Relaxed structures: BaSrAuSb

In BaSrAuSb, every Sb atom was replaced by P, As or Bi. Each began in the structure of BaSrAuSb, and the atoms and the lattice relaxed within its symmetry.

BaSrAuSb (F-43m), relaxed in rSCAN (GPAW):
{"group": "F-43m", "cell": {"a": 8.1}, "sites": [["Au", "4c", 0.25, 0.25, 0.25], ["Ba", "4a", 0, 0, 0], ["Sb", "4d", 0.25, 0.25, 0.75], ["Sr", "4b", 0, 0, 0.5]]}

BaSrAuSb (F-43m), relaxed in TM (VASP):
{"group": "F-43m", "cell": {"a": 7.99}, "sites": [["Au", "4c", 0.25, 0.25, 0.25], ["Ba", "4a", 0, 0, 0], ["Sb", "4d", 0.25, 0.25, 0.75], ["Sr", "4b", 0, 0, 0.5]]}

BaSrAuSb (F-43m), relaxed in r2SCANh (VASP):
{"group": "F-43m", "cell": {"a": 8.086}, "sites": [["Au", "4c", 0.25, 0.25, 0.25], ["Ba", "4a", 0, 0, 0], ["Sb", "4d", 0.25, 0.25, 0.75], ["Sr", "4b", 0, 0, 0.5]]}

BaSrAuSb (F-43m), relaxed in HSE06 (VASP):
{"group": "F-43m", "cell": {"a": 8.1}, "sites": [["Au", "4c", 0.25, 0.25, 0.25], ["Ba", "4a", 0, 0, 0], ["Sb", "4d", 0.25, 0.25, 0.75], ["Sr", "4b", 0, 0, 0.5]]}

BaSrAuSb (F-43m), relaxed in PBEsol+D3(BJ) (SIESTA):
{"group": "F-43m", "cell": {"a": 7.83}, "sites": [["Au", "4c", 0.25, 0.25, 0.25], ["Ba", "4a", 0, 0, 0], ["Sb", "4d", 0.25, 0.25, 0.75], ["Sr", "4b", 0, 0, 0.5]]}

BaSrAuP (F-43m), relaxed in rSCAN (GPAW):
{"group": "F-43m", "cell": {"a": 7.726}, "sites": [["Au", "4c", 0.25, 0.25, 0.25], ["Ba", "4a", 0, 0, 0], ["P", "4d", 0.25, 0.25, 0.75], ["Sr", "4b", 0, 0, 0.5]]}

BaSrAuP (F-43m), relaxed in TM (VASP):
{"group": "F-43m", "cell": {"a": 7.635}, "sites": [["Au", "4c", 0.25, 0.25, 0.25], ["Ba", "4a", 0, 0, 0], ["P", "4d", 0.25, 0.25, 0.75], ["Sr", "4b", 0, 0, 0.5]]}

BaSrAuP (F-43m), relaxed in r2SCANh (VASP):
{"group": "F-43m", "cell": {"a": 7.707}, "sites": [["Au", "4c", 0.25, 0.25, 0.25], ["Ba", "4a", 0, 0, 0], ["P", "4d", 0.25, 0.25, 0.75], ["Sr", "4b", 0, 0, 0.5]]}

BaSrAuP (F-43m), relaxed in HSE06 (VASP):
{"group": "F-43m", "cell": {"a": 7.717}, "sites": [["Au", "4c", 0.25, 0.25, 0.25], ["Ba", "4a", 0, 0, 0], ["P", "4d", 0.25, 0.25, 0.75], ["Sr", "4b", 0, 0, 0.5]]}

BaSrAuP (F-43m), relaxed in PBEsol+D3(BJ) (SIESTA):
{"group": "F-43m", "cell": {"a": 7.493}, "sites": [["Au", "4c", 0.25, 0.25, 0.25], ["Ba", "4a", 0, 0, 0], ["P", "4d", 0.25, 0.25, 0.75], ["Sr", "4b", 0, 0, 0.5]]}

BaSrAuAs (F-43m), relaxed in rSCAN (GPAW):
{"group": "F-43m", "cell": {"a": 7.827}, "sites": [["As", "4d", 0.25, 0.25, 0.75], ["Au", "4c", 0.25, 0.25, 0.25], ["Ba", "4a", 0, 0, 0], ["Sr", "4b", 0, 0, 0.5]]}

BaSrAuAs (F-43m), relaxed in TM (VASP):
{"group": "F-43m", "cell": {"a": 7.732}, "sites": [["As", "4d", 0.25, 0.25, 0.75], ["Au", "4c", 0.25, 0.25, 0.25], ["Ba", "4a", 0, 0, 0], ["Sr", "4b", 0, 0, 0.5]]}

BaSrAuAs (F-43m), relaxed in r2SCANh (VASP):
{"group": "F-43m", "cell": {"a": 7.806}, "sites": [["As", "4d", 0.25, 0.25, 0.75], ["Au", "4c", 0.25, 0.25, 0.25], ["Ba", "4a", 0, 0, 0], ["Sr", "4b", 0, 0, 0.5]]}

BaSrAuAs (F-43m), relaxed in HSE06 (VASP):
{"group": "F-43m", "cell": {"a": 7.823}, "sites": [["As", "4d", 0.25, 0.25, 0.75], ["Au", "4c", 0.25, 0.25, 0.25], ["Ba", "4a", 0, 0, 0], ["Sr", "4b", 0, 0, 0.5]]}

BaSrAuAs (F-43m), relaxed in PBEsol+D3(BJ) (SIESTA):
{"group": "F-43m", "cell": {"a": 7.589}, "sites": [["As", "4d", 0.25, 0.25, 0.75], ["Au", "4c", 0.25, 0.25, 0.25], ["Ba", "4a", 0, 0, 0], ["Sr", "4b", 0, 0, 0.5]]}

BaSrAuBi (F-43m), relaxed in rSCAN (GPAW):
{"group": "F-43m", "cell": {"a": 8.193}, "sites": [["Au", "4c", 0.25, 0.25, 0.25], ["Ba", "4a", 0, 0, 0], ["Bi", "4d", 0.25, 0.25, 0.75], ["Sr", "4b", 0, 0, 0.5]]}

BaSrAuBi (F-43m), relaxed in TM (VASP):
{"group": "F-43m", "cell": {"a": 8.075}, "sites": [["Au", "4c", 0.25, 0.25, 0.25], ["Ba", "4a", 0, 0, 0], ["Bi", "4d", 0.25, 0.25, 0.75], ["Sr", "4b", 0, 0, 0.5]]}

BaSrAuBi (F-43m), relaxed in r2SCANh (VASP):
{"group": "F-43m", "cell": {"a": 8.168}, "sites": [["Au", "4c", 0.25, 0.25, 0.25], ["Ba", "4a", 0, 0, 0], ["Bi", "4d", 0.25, 0.25, 0.75], ["Sr", "4b", 0, 0, 0.5]]}

BaSrAuBi (F-43m), relaxed in HSE06 (VASP):
{"group": "F-43m", "cell": {"a": 8.187}, "sites": [["Au", "4c", 0.25, 0.25, 0.25], ["Ba", "4a", 0, 0, 0], ["Bi", "4d", 0.25, 0.25, 0.75], ["Sr", "4b", 0, 0, 0.5]]}

BaSrAuBi (F-43m), relaxed in PBEsol+D3(BJ) (SIESTA):
{"group": "F-43m", "cell": {"a": 7.905}, "sites": [["Au", "4c", 0.25, 0.25, 0.25], ["Ba", "4a", 0, 0, 0], ["Bi", "4d", 0.25, 0.25, 0.75], ["Sr", "4b", 0, 0, 0.5]]}

BaSrAuAs (F-43m), held on the lattice of BaSrAuSb, relaxed in rSCAN (GPAW):
{"group": "F-43m", "cell": {"a": 8.1}, "sites": [["As", "4d", 0.25, 0.25, 0.75], ["Au", "4c", 0.25, 0.25, 0.25], ["Ba", "4a", 0, 0, 0], ["Sr", "4b", 0, 0, 0.5]]}

BaSrAuAs (F-43m), held on the lattice of BaSrAuSb, relaxed in TM (VASP):
{"group": "F-43m", "cell": {"a": 7.99}, "sites": [["As", "4d", 0.25, 0.25, 0.75], ["Au", "4c", 0.25, 0.25, 0.25], ["Ba", "4a", 0, 0, 0], ["Sr", "4b", 0, 0, 0.5]]}

BaSrAuAs (F-43m), held on the lattice of BaSrAuSb, relaxed in r2SCANh (VASP):
{"group": "F-43m", "cell": {"a": 8.085}, "sites": [["As", "4d", 0.25, 0.25, 0.75], ["Au", "4c", 0.25, 0.25, 0.25], ["Ba", "4a", 0, 0, 0], ["Sr", "4b", 0, 0, 0.5]]}

BaSrAuAs (F-43m), held on the lattice of BaSrAuSb, relaxed in HSE06 (VASP):
{"group": "F-43m", "cell": {"a": 8.1}, "sites": [["As", "4d", 0.25, 0.25, 0.75], ["Au", "4c", 0.25, 0.25, 0.25], ["Ba", "4a", 0, 0, 0], ["Sr", "4b", 0, 0, 0.5]]}

BaSrAuAs (F-43m), held on the lattice of BaSrAuSb, relaxed in PBEsol+D3(BJ) (SIESTA):
{"group": "F-43m", "cell": {"a": 7.83}, "sites": [["As", "4d", 0.25, 0.25, 0.75], ["Au", "4c", 0.25, 0.25, 0.25], ["Ba", "4a", 0, 0, 0], ["Sr", "4b", 0, 0, 0.5]]}
